Trigonal ZrNb2Mn8Al from first principles

This crystal was built from Zr3Mn8Al (P3m1) by replacing 66.7% of the Zr by Nb in an ordered pattern.

Method
VASP relaxed the cell in PBE, with PBE PAW potentials (Al, Mn_pv, Zr_sv, Nb_sv), a 500 eV cutoff, Gaussian smearing of 0.1 eV. A copy was also relaxed with the machine-learned potential SevenNet-0.

Computing times, on virtual CPUs of a shared server
Method | k-points | One run
PBE (VASP) | 8×8×4 | 4.9 min on 16 CPUs
SevenNet-0 | n/a | under 1 s on 1 CPU
One run is the wall time to compute the 12-atom cell from scratch, at fixed geometry with those k-points, plus any analysis of its bands, orbitals and charges, which differs between methods.

In a related crystal, the spin moment per atom still moved on a denser k-mesh. The formation energy's elemental references include antiferromagnetic fcc Mn. The spins were started parallel, and another order may lie lower. The k-mesh alone can make changes of about 3% in the density of states, so its trend here is hardly resolved.

Properties
Property | PBE | SevenNet-0
Formation energy (eV/atom) | −0.225 | −0.194
Spin moment per atom (μB) | 0.09 | n/a
Volume per atom (Å³) | 13.15 | 13.32
Bulk modulus (GPa) | n/a | 180

It has no band gap in PBE, and the states at the Fermi level are mainly Mn d. PBEsol in the program GPAW has no result, as it didn't converge within the allowed steps.

Stability
At 0 K, SevenNet-0 finds no imaginary vibration in a supercell of 48 atoms.

Structure
data_ZrNb2Mn8Al
_symmetry_space_group_name_H-M 'P3m1'
_symmetry_Int_Tables_number 156
_cell_length_a 4.789
_cell_length_b 4.789
_cell_length_c 7.944
_cell_angle_alpha 90
_cell_angle_beta 90
_cell_angle_gamma 120
loop_
_atom_site_label
_atom_site_fract_x
_atom_site_fract_y
_atom_site_fract_z
Al1 0 0 0.5604
Mn1 0.3333 0.6667 0.5014
Mn2 0.3333 0.6667 0.0097
Mn3 0.5038 0.0076 0.7456
Mn4 0.1594 0.3189 0.2556
Nb1 0.6667 0.3333 0.4438
Zr1 0.6667 0.3333 0.0641
Nb2 0 0 0.9173